Crystal record: Ni5PdIn2 (I4/mmm)

This crystal was built from Ni3In (Pm-3m) by replacing 16.7% of the Ni by Co in an ordered pattern, then replacing Co by Pd.

How was it computed?
We optimised the atoms and lattice with plane-wave PBEsol in our DFT code, keeping the symmetry. We then ran r2SCAN-L (VASP) on the result. For comparison we relaxed it with the hybrid HSE06 (our DFT code) and the machine-learned potential SevenNet-l3i5.

Computing times, on virtual CPUs of a shared AMD EPYC server
Method | k-points | One run
PBEsol (our DFT code) | 9×9×9 | 67 s on 1 CPU
r2SCAN-L (VASP) | 9×9×9 | not given
r2SCAN (our DFT code) | 9×9×9 | 67 s on 1 CPU
HSE06 (our DFT code) | 7×7×7 | 65 s on 12 CPUs
SevenNet-l3i5 | n/a | under 1 s on 1 CPU
One run is the wall time to compute the 8-atom cell from scratch, at fixed geometry with those k-points, plus any analysis of its bands, orbitals and charges, which differs between methods.

HSE06 tends to make a metal's bands too wide and its moments too large, so a GGA is often nearer to measurement. r2SCAN-L is an orbital-free form of r2SCAN, which takes the density's Laplacian in place of the kinetic energy density. The density of states is a broadened average over interpolated bands, and can be 20% or more from the value at the Fermi level itself. The spins were started parallel, and another order may lie lower.

Where are the atoms?
The crystal is tetragonal (I4/mmm). Its primitive cell in POSCAR format:
Ni5PdIn2
1.0
3.6946 0 3.7642
0 3.7642 3.7642
-3.6946 0 3.7642
Pd Ni In
1 5 2
Direct
0 0.5 0
0.5 0.5 0.5
0.5 0 0
0 0 0.5
0 0.5 0.5
0.5 0.5 0
0 0 0
0.5 0 0.5

What does the calculation predict?
Property | Method and value
Formation energy (eV/atom) | PBEsol gives −0.104, SevenNet-l3i5 gives −0.110
Spin moment per atom (μB) | PBEsol gives 0.17, HSE06 gives 0.36, r2SCAN-L gives 0.19
Volume per atom (Å³) | PBEsol gives 13.09, SevenNet-l3i5 gives 13.77
Bulk modulus (GPa) | PBEsol gives 177, SevenNet-l3i5 gives 139
Density of states at E_F (states/eV per atom) | PBEsol gives 1.02, HSE06 gives 0.35, r2SCAN-L gives 0.82
Shear modulus (GPa) | PBEsol gives 69, SevenNet-l3i5 gives 52
Debye temperature from elasticity (K) | PBEsol gives 373, SevenNet-l3i5 gives 326
Highest phonon at Γ (cm⁻¹) | PBEsol gives 273, SevenNet-l3i5 gives 263

It has no band gap in PBEsol, and the states at the Fermi level are mainly Ni d. It has none in HSE06 either.

What is known of its stability?
At 0 K, PBEsol finds no imaginary vibration at the zone centre.